Relaxed structures: Sb3O4Cl

One point defect at a time was put into Sb3O4Cl: O vacancy (2-fold site); Cl vacancy. The perfect cell has 32 atoms. Its lattice was held, and the atoms relaxed.

Sb3O4Cl (P2/c), relaxed in HSE06:
{"group": "P2/c", "cell": {"a": 9.751, "b": 5.403, "c": 5.665, "beta": 95.54}, "sites": [["Cl", "2f", 0.5, 0.2978, 0.25], ["O", "4g", 0.1174, 0.0851, 0.604], ["O", "4g", 0.2089, 0.4775, 0.9494], ["Sb", "2e", 0, 0.1715, 0.25], ["Sb", "4g", 0.2929, 0.3, 0.698]]}

Sb3O4Cl (P2/c), relaxed in PBEsol:
{"group": "P2/c", "cell": {"a": 9.402, "b": 5.405, "c": 5.607, "beta": 93.94}, "sites": [["Cl", "2f", 0.5, 0.2803, 0.25], ["O", "4g", 0.1218, 0.0812, 0.5978], ["O", "4g", 0.2023, 0.4668, 0.9639], ["Sb", "2e", 0, 0.1852, 0.25], ["Sb", "4g", 0.2963, 0.2992, 0.7014]]}

A neutral O vacancy (2-fold site) in Sb3O4Cl (P2/c), 32-atom cell, relaxed in HSE06:
31
Lattice="-0.5174 5.4028 5.6409 -0.5174 -5.4028 5.6409 9.7509 0 -0.0511" pbc="T T T"
O 1.097 -0.49 0.599
Sb -0.038 0.899 1.535
Sb 6.768 -1.622 1.67
O 8.417 -0.493 2.209
O 7.439 -2.891 3.019
O 7.457 2.555 3.06
O 0.763 0.517 3.436
Sb 2.566 -3.712 3.92
Cl 4.367 -1.621 4.14
Sb 2.485 1.884 4.115
Sb 9.349 -0.898 4.233
Cl 4.358 3.828 4.153
Sb 6.516 -3.844 4.47
Sb 6.502 1.585 4.485
O 8.083 0.435 5.016
O 1.57 -2.758 5.319
O 7.182 -2.59 5.837
O 7.144 2.865 5.834
O 0.622 -0.362 6.238
Sb 2.259 3.733 6.624
Sb 2.247 -1.583 6.754
Cl 4.189 1.572 6.944
Cl 4.295 -3.745 7.015
Sb -0.596 0.945 7.197
Sb 6.246 -1.67 7.284
O 7.958 -0.536 7.862
O 1.295 2.692 8.028
O 1.254 -2.527 8.174
O 0.296 0.47 9.054
Sb 8.828 -0.951 9.815
O 7.585 0.389 10.584

A neutral O vacancy (2-fold site) in Sb3O4Cl (P2/c), 32-atom cell, relaxed in PBEsol:
31
Lattice="-0.4285 5.4053 5.591 -0.4285 -5.4053 5.591 9.4014 0 0.0731" pbc="T T T"
O 1.108 -0.474 0.553
Sb -0.073 0.977 1.435
Sb 6.493 -1.626 1.736
O 8.086 -0.447 2.331
O 7.294 2.516 3.071
O 0.814 0.535 3.403
Sb 2.507 -3.758 3.925
Sb 2.397 1.799 4.103
Cl 4.375 -1.552 4.214
Sb -0.324 -0.951 4.236
Cl 4.349 3.894 4.174
Sb 6.282 -3.827 4.511
Sb 6.262 1.602 4.516
O 7.811 0.406 5.159
O 1.508 -2.825 5.372
O 7.079 -2.566 5.842
O 7.024 2.896 5.832
O 0.74 -0.338 6.147
Sb 2.303 3.715 6.597
Sb 2.295 -1.599 6.745
Cl 4.218 -3.851 7.014
Cl 4.139 1.473 6.971
Sb -0.527 1.011 7.077
Sb 6.076 -1.661 7.296
O 7.714 -0.494 7.931
O 1.289 2.79 8.076
O 1.235 -2.454 8.204
O 6.852 2.469 8.622
O 0.428 0.464 8.965
Sb 8.649 -1.02 9.859
O 7.419 0.374 10.686

A neutral O vacancy (2-fold site) in Sb3O4Cl (P2/c), 32-atom cell, relaxed in r2SCAN:
31
Lattice="-0.5023 5.3201 5.6202 -0.5023 -5.3201 5.6202 9.8183 0 -0.0186" pbc="T T T"
O 1.092 -0.476 0.579
Sb -0.061 0.934 1.489
Sb 6.808 -1.567 1.685
O 8.491 -0.473 2.229
O 7.494 -2.853 3.023
O 7.511 2.498 3.058
O 0.775 0.522 3.419
Sb 2.575 -3.707 3.914
Sb 2.476 1.785 4.104
Cl 4.455 -1.6 4.164
Cl 4.459 3.747 4.158
Sb -0.38 -0.922 4.259
Sb 6.56 -3.806 4.474
Sb 6.549 1.534 4.49
O 8.179 0.424 5.049
O 1.603 -2.741 5.331
O 7.241 -2.542 5.833
O 7.208 2.827 5.829
O 0.647 -0.35 6.2
Sb 2.298 3.702 6.607
Sb 2.3 -1.539 6.743
Cl 4.335 -3.696 7.009
Cl 4.262 1.553 6.965
Sb -0.596 0.966 7.136
Sb 6.304 -1.612 7.283
O 8.042 -0.52 7.857
O 1.338 2.69 8.039
O 1.298 -2.467 8.171
O 0.317 0.467 9.021
Sb 8.929 -0.97 9.814
O 7.692 0.389 10.602

A neutral Cl vacancy in Sb3O4Cl (P2/c), 32-atom cell, spin-polarized, relaxed in HSE06:
{"group": "C2", "cell": {"a": 11.329, "b": 10.806, "c": 9.751, "beta": 95.54}, "sites": [["Cl", "2b", 0, 0.477, 0.5], ["Cl", "4c", 0.2479, 0.772, 0.4972], ["O", "4c", 0.0704, 0.1673, 0.8813], ["O", "4c", 0.0748, 0.6642, 0.8843], ["O", "4c", 0.0977, 0.8696, 0.2184], ["O", "4c", 0.1007, 0.3608, 0.2107], ["O", "4c", 0.1487, 0.8851, 0.7804], ["O", "4c", 0.1495, 0.3863, 0.7905], ["O", "4c", 0.1759, 0.5803, 0.1191], ["O", "4c", 0.1807, 0.0813, 0.117], ["Sb", "2a", 0, 0.0418, 0], ["Sb", "2a", 0, 0.5352, 0], ["Sb", "4c", 0.0221, 0.7789, 0.6887], ["Sb", "4c", 0.027, 0.2717, 0.7098], ["Sb", "4c", 0.2211, 0.4755, 0.2939], ["Sb", "4c", 0.2279, 0.978, 0.2925], ["Sb", "4c", 0.2385, 0.7096, 0.9927]]}

A neutral Cl vacancy in Sb3O4Cl (P2/c), 32-atom cell, spin-polarized, relaxed in PBEsol:
{"group": "C2", "cell": {"a": 11.215, "b": 10.811, "c": 9.402, "beta": 93.94}, "sites": [["Cl", "2b", 0, 0.4821, 0.5], ["Cl", "4c", 0.2493, 0.2624, 0.4994], ["O", "4c", 0.0763, 0.1672, 0.8797], ["O", "4c", 0.0769, 0.667, 0.8777], ["O", "4c", 0.1079, 0.3576, 0.2024], ["O", "4c", 0.1087, 0.8544, 0.2014], ["O", "4c", 0.1395, 0.895, 0.7911], ["O", "4c", 0.1421, 0.3932, 0.7952], ["O", "4c", 0.1743, 0.0842, 0.1234], ["O", "4c", 0.1749, 0.5839, 0.1209], ["Sb", "2a", 0, 0.0342, 0], ["Sb", "2a", 0, 0.534, 0], ["Sb", "4c", 0.0219, 0.7754, 0.6962], ["Sb", "4c", 0.024, 0.2739, 0.7049], ["Sb", "4c", 0.2243, 0.9738, 0.2962], ["Sb", "4c", 0.2244, 0.4764, 0.2965], ["Sb", "4c", 0.2467, 0.7181, 0.9966]]}

A neutral Cl vacancy in Sb3O4Cl (P2/c), 32-atom cell, spin-polarized, relaxed in r2SCAN:
{"group": "C2", "cell": {"a": 11.285, "b": 10.64, "c": 9.818, "beta": 95.22}, "sites": [["Cl", "2b", 0, 0.4744, 0.5], ["Cl", "4c", 0.2486, 0.7725, 0.4987], ["O", "4c", 0.0722, 0.1675, 0.8838], ["O", "4c", 0.0752, 0.6667, 0.8849], ["O", "4c", 0.1019, 0.8629, 0.2146], ["O", "4c", 0.1033, 0.3591, 0.2108], ["O", "4c", 0.1458, 0.8888, 0.782], ["O", "4c", 0.1467, 0.3883, 0.789], ["O", "4c", 0.1763, 0.5817, 0.1171], ["O", "4c", 0.179, 0.0817, 0.1164], ["Sb", "2a", 0, 0.0371, 0], ["Sb", "2a", 0, 0.5344, 0], ["Sb", "4c", 0.0222, 0.7744, 0.693], ["Sb", "4c", 0.0257, 0.2691, 0.7092], ["Sb", "4c", 0.2223, 0.4787, 0.2934], ["Sb", "4c", 0.2265, 0.9788, 0.2925], ["Sb", "4c", 0.2421, 0.7145, 0.9943]]}
